Crystal record: Cd2Zn4S3Se3 (Cm)

This crystal was built from Cd2Zn4S3Te3 (Cm; itself made from ZnTe by substitution) by replacing Te by Se.

We optimised the atoms and lattice with plane-wave r2SCAN in our DFT code, keeping the symmetry. We then ran the hybrid PBEsol0 (our DFT code) on the result. For comparison we relaxed it with PBE (our DFT code).

Computing times, on virtual CPUs of a shared Intel Xeon (Granite Rapids) server
Method | k-points | One run
r2SCAN (our DFT code) | 6×6×2 | 2.5 min on 2 CPUs
r2SCAN (VASP) | 6×6×2 | not given
PBE (our DFT code) | 6×6×2 | 2.9 min on 1 CPU
r2SCAN+SOC (our DFT code) | 6×6×2 | 13 min on 2 CPUs
PBEsol0 (our DFT code) | 4×4×1 | 4.8 min on 2 CPUs
One run is the wall time to compute the 12-atom cell from scratch, at fixed geometry with those k-points, plus any analysis of its bands, orbitals and charges, which differs between methods.

The formation energy's elemental references include the S8 molecule.

data_Cd2Zn4S3Se3
_symmetry_space_group_name_H-M 'Cm'
_symmetry_Int_Tables_number 8
_cell_length_a 13.352
_cell_length_b 4.007
_cell_length_c 11.422
_cell_angle_alpha 90
_cell_angle_beta 115.54
_cell_angle_gamma 90
loop_
_atom_site_label
_atom_site_fract_x
_atom_site_fract_y
_atom_site_fract_z
S1 0.8359 0 0.2896
S2 0.1564 0 0.9687
S3 0.1697 0 0.4377
Zn1 0.0068 0 0.7573
Zn2 0.3301 0 0.4032
Zn3 0.9993 0 0.257
Zn4 0.6702 0 0.0898
Cd1 0.3269 0 0.9266
Cd2 0.6647 0 0.5675
Se1 0.4929 0 0.6229
Se2 0.5088 0 0.141
Se3 0.8384 0 0.7888

At 0 K, the machine-learned potential MACE-MPA-0 finds no imaginary vibration in a supercell of 48 atoms.

Property | r2SCAN | PBEsol0 | PBE
Band gap (eV) | 1.59 | 2.67 | 0.98
Formation energy (eV/atom) | −0.847 | n/a | −0.695
Volume per atom (Å³) | 22.97 | n/a | 23.70
Harmonic-mean electron mass (m_e) | 0.146 | n/a | 0.110
Harmonic-mean hole mass (m_e) | 0.34 | n/a | 0.27

In r2SCAN the gap is direct; the valence edge is mainly Se p.